AlSi2HS (P3m1)

This crystal was derived from GaSi2HS (P3m1) by replacing Ga by Al.

r2SCAN+rVV10: meta-GGA DFT (VASP), gave the structure
HSE06: hybrid DFT (VASP), at the r2SCAN+rVV10 geometry

Computing times, on virtual CPUs of a shared Intel Xeon server
Method | k-points | One run
r2SCAN+rVV10 (VASP) | 8×8×4 | not given
TASK (GPAW) | 8×8×4 | 44 s on 2 CPUs
PBE0 (VASP) | 5×5×2 | not given
HSE06 (VASP) | 5×5×2 | not given
One run is the wall time to compute the 5-atom cell from scratch, at fixed geometry with those k-points, plus any analysis of its bands, orbitals and charges, which differs between methods.

In a related crystal, the electron mobility at 300 K (mean over directions) still moved with a denser mesh of phonons and another sample of states. The formation energy's elemental references include the S8 molecule. A mobility here is the drift mobility that phonons alone allow, with no impurities, defects or alloy disorder; a Hall mobility can be 0.6 to 2 times that. It is from the Boltzmann equation at the r2SCAN+rVV10 geometry, with bands fitted to a separate HSE06 run and spin–orbit coupling added. The phonons and couplings are PBEsol's, as the program for them takes no meta-GGA. The phonons are adjusted to match the speeds of sound and zone-centre vibrations of r2SCAN+rVV10 (VASP), and PBEsol's permittivity is lowered by a rule tuned to measured ones. In tests with r2SCAN the mobility was 0.7 to 1.2 times the highest measured one for the purest crystals (Si, Ge, GaAs and InP). Across 33 crystals this ratio was typically 1.3, as it was with PBEsol, and between 0.8 and 5 in four cases out of five. A change of under about 10% can be numerical. For electrons, two kinds of valley lie so close in energy that HSE06's usual error could change the mobility greatly.

data_AlSi2HS
_symmetry_space_group_name_H-M 'P3m1'
_symmetry_Int_Tables_number 156
_cell_length_a 3.739
_cell_length_b 3.739
_cell_length_c 7.953
_cell_angle_alpha 90
_cell_angle_beta 90
_cell_angle_gamma 120
loop_
_atom_site_label
_atom_site_fract_x
_atom_site_fract_y
_atom_site_fract_z
H1 0.3333 0.6667 0.5726
Si1 0 0 0.2833
Si2 0.3333 0.6667 0.385
S1 0.6667 0.3333 0.8606
Al1 0 0 0.9784

At 0 K, r2SCAN+rVV10 finds no imaginary vibration at the zone centre.

Band gap (eV): r2SCAN+rVV10 gives 1.37, HSE06 gives 1.86
Formation energy (eV/atom): r2SCAN+rVV10 gives −0.394
Volume per atom (Å³): r2SCAN+rVV10 gives 19.26
Electron mobility at 300 K (mean over directions), in cm²/(V s): r2SCAN+rVV10 gives 51

In r2SCAN+rVV10 the gap is indirect; the valence edge is mainly Si p. PBE0 typically makes a semiconductor's gap 0.5 eV too wide. The hybrid PBE0 in the program VASP disagrees on the band gap, giving 2.53 eV.